Relaxed structures: Cs3YF6

One point defect at a time was put into Cs3YF6: F vacancy (site 3 of 3); Kr interstitial. The perfect cell has 30 atoms. Its lattice was held, and the atoms relaxed.

Cs3YF6 (P-1), relaxed in HSE06:
{"group": "P-1", "cell": {"a": 6.881, "b": 6.926, "c": 7.094, "alpha": 61.31, "beta": 61.03, "gamma": 60.35}, "sites": [["Cs", "1a", 0, 0, 0], ["Cs", "2i", 0.2393, 0.2499, 0.2701], ["F", "2i", 0.2246, 0.6598, 0.3477], ["F", "2i", 0.2831, 0.3087, 0.8063], ["F", "2i", 0.3399, 0.7857, 0.6381], ["Y", "1h", 0.5, 0.5, 0.5]]}

Cs3YF6 (P-1), relaxed in r2SCAN:
{"group": "P-1", "cell": {"a": 6.805, "b": 6.85, "c": 7.054, "alpha": 90.13, "beta": 118.63, "gamma": 119.64}, "sites": [["Cs", "1a", 0, 0, 0], ["Cs", "2i", 0.4925, 0.2493, 0.7319], ["F", "2i", 0.0225, 0.7888, 0.3615], ["F", "2i", 0.086, 0.6911, 0.8066], ["F", "2i", 0.4311, 0.6624, 0.6533], ["Y", "1g", 0, 0.5, 0.5]]}

Cs3YF6 (P-1), relaxed in r2SCAN+rVV10:
{"group": "P-1", "cell": {"a": 6.718, "b": 6.741, "c": 6.999, "alpha": 61.97, "beta": 61.98, "gamma": 60.21}, "sites": [["Cs", "1a", 0, 0, 0], ["Cs", "2i", 0.2461, 0.2486, 0.2644], ["F", "2i", 0.2306, 0.7933, 0.6376], ["F", "2i", 0.2316, 0.3342, 0.6527], ["F", "2i", 0.3942, 0.6904, 0.1923], ["Y", "1h", 0.5, 0.5, 0.5]]}

A neutral F vacancy (site 3 of 3) in Cs3YF6 (P-1), 30-atom cell, spin-polarized, relaxed in HSE06:
29
Lattice="-0.0017 4.0611 -5.8849 0.0306 -7.9771 -5.8943 -10.3057 -6.0225 -0.0213" pbc="T T T"
F -2.56 -5.175 -10.631
Cs -6.95 -7.916 -10.194
F -0.313 -1.912 -9.59
F -5.411 -5.417 -9.51
Y -3.438 -6.025 -8.846
Y -10.282 -5.935 -8.813
F -1.454 -6.593 -8.178
F -6.628 -9.97 -8.033
F -8.505 -6.648 -7.772
Cs -10.064 -10.045 -7.501
Cs -6.949 -3.916 -7.403
F -4.268 -6.876 -7.029
F -1.182 -0.338 -7.031
Cs -0.119 -7.954 -5.904
Cs -3.404 -1.928 -5.93
Cs -6.726 -8.021 -5.843
F -9.081 -9.513 -4.689
F -5.696 -3.426 -4.718
Cs -10.186 -6.027 -4.391
Cs -3.422 -5.827 -4.369
F -8.684 -3.342 -4.012
F -1.783 -3.263 -3.884
F -3.822 0.042 -3.874
F -7.157 -5.986 -3.797
Y -6.873 -3.99 -2.979
F -9.918 -7.992 -2.146
F -5.024 -4.597 -2.02
Cs -3.445 -2.012 -1.636
F -8.053 -4.554 -1.227

A neutral F vacancy (site 3 of 3) in Cs3YF6 (P-1), 30-atom cell, spin-polarized, relaxed in PBEsol:
29
Lattice="-0.0058 3.9983 -5.8134 0.0313 -7.851 -5.8208 -10.1292 -5.9233 -0.0243" pbc="T T T"
F -2.617 -5.011 -10.53
Cs -6.873 -7.788 -10.061
F -0.287 -1.909 -9.458
F -5.391 -5.343 -9.296
Y -3.385 -5.93 -8.741
Y -10.101 -5.83 -8.7
F -1.367 -6.457 -8.176
F -6.531 -9.791 -7.93
F -8.372 -6.538 -7.59
Cs -9.843 -9.887 -7.417
Cs -6.871 -3.817 -7.268
F -4.095 -6.831 -6.907
F -1.222 -0.282 -6.946
Cs -0.181 -7.811 -5.851
Cs -3.342 -1.909 -5.868
Cs -6.541 -7.905 -5.753
F -5.549 -3.391 -4.661
F -8.871 -9.365 -4.627
Cs -9.966 -5.956 -4.393
Cs -3.353 -5.734 -4.297
F -8.531 -3.274 -4.031
F -1.751 -3.207 -3.87
F -7.04 -5.923 -3.752
F -3.814 0.033 -3.849
Y -6.76 -3.931 -2.95
F -9.754 -7.822 -2.127
F -4.928 -4.535 -1.978
Cs -3.386 -1.991 -1.646
F -7.954 -4.486 -1.212

A neutral F vacancy (site 3 of 3) in Cs3YF6 (P-1), 30-atom cell, spin-polarized, relaxed in r2SCAN:
29
Lattice="-0.0153 4.0166 -5.876 0.0171 -7.8899 -5.8854 -10.1905 -5.9561 -0.045" pbc="T T T"
F -2.782 -5.003 -10.673
Cs -6.937 -7.882 -10.216
F -0.253 -1.903 -9.604
F -5.482 -5.419 -9.302
Y -10.144 -5.864 -8.825
Y -3.424 -5.94 -8.831
F -1.361 -6.442 -8.366
F -6.649 -9.865 -7.994
F -8.481 -6.613 -7.628
Cs -9.894 -9.887 -7.489
Cs -6.954 -3.79 -7.298
F -1.282 -0.303 -7.102
F -4.013 -6.902 -6.973
Cs -0.285 -7.846 -5.94
Cs -3.374 -1.913 -5.931
Cs -6.499 -7.961 -5.807
F -8.862 -9.388 -4.657
F -5.554 -3.374 -4.643
Cs -10.025 -6.036 -4.52
Cs -3.383 -5.75 -4.312
F -8.557 -3.266 -4.149
F -1.692 -3.208 -3.973
F -3.833 0.047 -3.891
F -7.072 -5.944 -3.838
Y -6.84 -3.958 -2.991
F -9.831 -7.874 -2.155
F -5.038 -4.59 -1.962
Cs -3.414 -2.025 -1.71
F -8.068 -4.553 -1.282

A neutral F vacancy (site 3 of 3) in Cs3YF6 (P-1), 30-atom cell, spin-polarized, relaxed in r2SCAN+rVV10:
29
Lattice="-0.0265 3.9468 -5.8736 -0.0195 -7.7531 -5.8833 -10.0735 -5.8742 -0.0795" pbc="T T T"
F -2.974 -4.898 -10.728
Cs -6.91 -7.822 -10.286
F -0.22 -1.883 -9.641
F -5.529 -5.398 -9.18
Y -9.998 -5.779 -8.869
Y -3.431 -5.835 -8.835
F -1.327 -6.246 -8.499
F -6.66 -9.694 -7.983
F -8.422 -6.55 -7.582
Cs -9.81 -9.669 -7.475
Cs -6.917 -3.682 -7.232
F -1.327 -0.317 -7.18
F -3.818 -6.816 -6.943
Cs -0.451 -7.695 -5.978
Cs -3.345 -1.896 -5.945
Cs -6.317 -7.86 -5.795
F -8.697 -9.215 -4.681
Cs -9.909 -5.996 -4.628
F -5.442 -3.312 -4.568
Cs -3.359 -5.628 -4.268
F -8.449 -3.178 -4.257
F -1.617 -3.126 -4.036
F -7.009 -5.877 -3.877
F -3.801 0.008 -3.884
Y -6.825 -3.908 -3.002
F -9.727 -7.727 -2.183
F -5.078 -4.576 -1.903
Cs -3.402 -2.047 -1.774
F -8.08 -4.507 -1.327

A neutral Kr interstitial in Cs3YF6 (P-1), 30-atom cell, relaxed in HSE06:
31
Lattice="-0.0017 4.0611 -5.8849 0.0306 -7.9771 -5.8943 -10.3057 -6.0225 -0.0213" pbc="T T T"
Kr -5.235 -6.967 -11.384
F -2.407 -5.173 -10.722
Cs -7.74 -8.464 -9.989
F -0.288 -1.973 -9.643
F -5.008 -4.697 -9.365
Y -3.214 -5.812 -8.795
F -6.645 -10.076 -7.985
F -1.301 -6.372 -7.914
F -2.679 -3.92 -7.882
F -8.706 -6.685 -7.616
Cs -7.063 -3.909 -7.525
Cs -10.173 -9.965 -7.24
F -1.395 -0.341 -7.205
F -4.329 -6.644 -7.132
Cs -3.551 -2.015 -5.987
Cs -6.71 -7.905 -5.877
F -5.993 -3.295 -4.813
F -8.878 -9.637 -4.54
Cs -0.096 0.119 -4.439
Cs -3.315 -6.146 -4.339
F -1.671 -3.395 -4.235
F -7.395 -5.969 -3.914
F -8.815 -3.293 -3.806
F -3.053 0.145 -3.744
Y -6.924 -4.066 -2.996
Y -0.033 -4.018 -2.961
F -4.968 -4.741 -2.361
F -10.148 -8.002 -2.26
Cs -3.155 -1.987 -1.96
F -7.905 -4.825 -1.197
Cs -0.138 -0.092 -0.106

A neutral Kr interstitial in Cs3YF6 (P-1), 30-atom cell, relaxed in PBEsol:
31
Lattice="-0.0058 3.9983 -5.8134 0.0313 -7.851 -5.8208 -10.1292 -5.9233 -0.0243" pbc="T T T"
Kr -5.145 -6.845 -11.211
F -2.405 -5.083 -10.657
Cs -7.62 -8.346 -9.852
F -0.308 -1.977 -9.528
F -4.935 -4.558 -9.251
Y -3.159 -5.71 -8.712
F -6.517 -9.898 -7.851
F -1.251 -6.254 -7.829
F -2.605 -3.823 -7.815
F -8.569 -6.598 -7.489
Cs -6.97 -3.862 -7.425
Cs -9.984 -9.779 -7.136
F -4.282 -6.536 -7.064
F -1.403 -0.327 -7.102
Cs -3.512 -1.98 -5.92
Cs -6.584 -7.781 -5.794
F -5.91 -3.227 -4.764
F -8.678 -9.504 -4.476
Cs -0.09 0.118 -4.399
Cs -3.26 -6.052 -4.308
F -1.651 -3.353 -4.228
F -7.274 -5.902 -3.841
F -8.696 -3.24 -3.734
F -2.964 0.124 -3.724
Y -6.801 -4.004 -2.939
Y -0.04 -3.963 -2.926
F -9.98 -7.847 -2.255
F -4.826 -4.624 -2.334
Cs -3.123 -1.971 -1.951
F -7.746 -4.778 -1.137
Cs -0.136 -0.091 -0.11

A neutral Kr interstitial in Cs3YF6 (P-1), 30-atom cell, relaxed in r2SCAN:
31
Lattice="-0.0153 4.0166 -5.876 0.0171 -7.8899 -5.8854 -10.1905 -5.9561 -0.045" pbc="T T T"
Kr -5.197 -6.881 -11.34
F -2.478 -5.073 -10.81
Cs -7.681 -8.397 -9.944
F -0.337 -1.97 -9.645
F -4.974 -4.571 -9.358
Y -3.182 -5.734 -8.853
F -6.608 -9.966 -7.913
F -1.282 -6.301 -7.95
F -2.622 -3.85 -7.939
F -8.706 -6.663 -7.536
Cs -7.025 -3.916 -7.494
Cs -10.052 -9.832 -7.188
F -4.32 -6.599 -7.217
F -1.48 -0.325 -7.227
Cs -3.558 -2.01 -6.009
Cs -6.628 -7.812 -5.864
F -5.957 -3.246 -4.786
F -8.698 -9.545 -4.475
Cs -0.077 0.06 -4.494
Cs -3.303 -6.054 -4.39
F -1.607 -3.323 -4.316
F -7.303 -5.945 -3.865
F -8.756 -3.285 -3.766
F -2.958 0.144 -3.833
Y -6.855 -4.036 -2.957
Y -0.057 -3.981 -2.951
F -4.861 -4.632 -2.363
F -10.044 -7.901 -2.278
Cs -3.163 -1.926 -1.993
F -7.777 -4.819 -1.139
Cs -0.131 -0.086 -0.108

A neutral Kr interstitial in Cs3YF6 (P-1), 30-atom cell, relaxed in r2SCAN+rVV10:
31
Lattice="-0.0265 3.9468 -5.8736 -0.0195 -7.7531 -5.8833 -10.0735 -5.8742 -0.0795" pbc="T T T"
Kr -5.183 -6.762 -11.345
F -2.536 -4.951 -10.869
Cs -7.626 -8.275 -9.944
F -0.388 -1.956 -9.647
F -4.965 -4.455 -9.369
Y -3.173 -5.626 -8.899
F -1.298 -6.215 -7.968
F -2.591 -3.75 -7.997
F -6.578 -9.798 -7.898
F -8.662 -6.595 -7.538
Cs -6.976 -3.911 -7.479
F -4.323 -6.499 -7.28
Cs -9.955 -9.675 -7.185
F -1.523 -0.311 -7.228
Cs -3.562 -2.002 -6.029
Cs -6.573 -7.67 -5.874
F -5.903 -3.246 -4.791
F -8.587 -9.392 -4.476
Cs -3.303 -5.919 -4.451
Cs -0.07 0.013 -4.534
F -1.589 -3.238 -4.354
F -2.902 0.133 -3.906
F -7.242 -5.914 -3.819
F -8.683 -3.266 -3.76
Y -6.785 -4.001 -2.944
Y -0.09 -3.911 -2.947
F -4.775 -4.544 -2.374
F -9.946 -7.759 -2.313
Cs -3.157 -1.854 -2.012
F -7.656 -4.776 -1.105
Cs -0.116 -0.087 -0.097
